Relaxed structures: Sc3Zn2In

In Sc3Zn2In, every In atom was replaced by Ga, Cd or Sn. Each began in the structure of Sc3Zn2In, and the atoms and the lattice relaxed within its symmetry.

Sc3Zn2Ga (P4/mmm), relaxed in r2SCAN:
{"group": "P4/mmm", "cell": {"a": 3.329, "c": 10.018}, "sites": [["Ga", "1d", 0.5, 0.5, 0.5], ["Sc", "1a", 0, 0, 0], ["Sc", "2g", 0, 0, 0.3314], ["Zn", "2h", 0.5, 0.5, 0.163]]}

Sc3Zn2Ga (P4/mmm), relaxed in PBEsol:
{"group": "P4/mmm", "cell": {"a": 3.298, "c": 9.934}, "sites": [["Ga", "1d", 0.5, 0.5, 0.5], ["Sc", "1a", 0, 0, 0], ["Sc", "2g", 0, 0, 0.3313], ["Zn", "2h", 0.5, 0.5, 0.1634]]}

Sc3Zn2Ga (P4/mmm), relaxed in r2SCAN+SOC:
{"group": "P4/mmm", "cell": {"a": 3.329, "c": 10.017}, "sites": [["Ga", "1d", 0.5, 0.5, 0.5], ["Sc", "1a", 0, 0, 0], ["Sc", "2g", 0, 0, 0.3314], ["Zn", "2h", 0.5, 0.5, 0.163]]}

Sc3Zn2Cd (P4/mmm), relaxed in PBEsol:
{"group": "P4/mmm", "cell": {"a": 3.327, "c": 10.309}, "sites": [["Cd", "1d", 0.5, 0.5, 0.5], ["Sc", "1a", 0, 0, 0], ["Sc", "2g", 0, 0, 0.315], ["Zn", "2h", 0.5, 0.5, 0.1572]]}

Sc3Zn2Cd (P4/mmm), relaxed in r2SCAN+SOC:
{"group": "P4/mmm", "cell": {"a": 3.358, "c": 10.403}, "sites": [["Cd", "1d", 0.5, 0.5, 0.5], ["Sc", "1a", 0, 0, 0], ["Sc", "2g", 0, 0, 0.315], ["Zn", "2h", 0.5, 0.5, 0.1569]]}

Sc3Zn2Sn (P4/mmm), relaxed in PBEsol:
{"group": "P4/mmm", "cell": {"a": 3.331, "c": 10.394}, "sites": [["Sc", "1a", 0, 0, 0], ["Sc", "2g", 0, 0, 0.313], ["Sn", "1d", 0.5, 0.5, 0.5], ["Zn", "2h", 0.5, 0.5, 0.1482]]}

Sc3Zn2Sn (P4/mmm), relaxed in r2SCAN+SOC:
{"group": "P4/mmm", "cell": {"a": 3.367, "c": 10.466}, "sites": [["Sc", "1a", 0, 0, 0], ["Sc", "2g", 0, 0, 0.3131], ["Sn", "1d", 0.5, 0.5, 0.5], ["Zn", "2h", 0.5, 0.5, 0.1477]]}

Sc3Zn2Cd (P4/mmm), held on the lattice of Sc3Zn2In, relaxed in r2SCAN:
{"group": "P4/mmm", "cell": {"a": 3.336, "c": 10.631}, "sites": [["Cd", "1d", 0.5, 0.5, 0.5], ["Sc", "1a", 0, 0, 0], ["Sc", "2g", 0, 0, 0.314], ["Zn", "2h", 0.5, 0.5, 0.1562]]}

Sc3Zn2Cd (P4/mmm), held on the lattice of Sc3Zn2In, relaxed in PBEsol:
{"group": "P4/mmm", "cell": {"a": 3.308, "c": 10.515}, "sites": [["Cd", "1d", 0.5, 0.5, 0.5], ["Sc", "1a", 0, 0, 0], ["Sc", "2g", 0, 0, 0.3143], ["Zn", "2h", 0.5, 0.5, 0.1566]]}

Sc3Zn2Cd (P4/mmm), held on the lattice of Sc3Zn2In, relaxed in r2SCAN+SOC:
{"group": "P4/mmm", "cell": {"a": 3.337, "c": 10.623}, "sites": [["Cd", "1d", 0.5, 0.5, 0.5], ["Sc", "1a", 0, 0, 0], ["Sc", "2g", 0, 0, 0.3141], ["Zn", "2h", 0.5, 0.5, 0.1562]]}
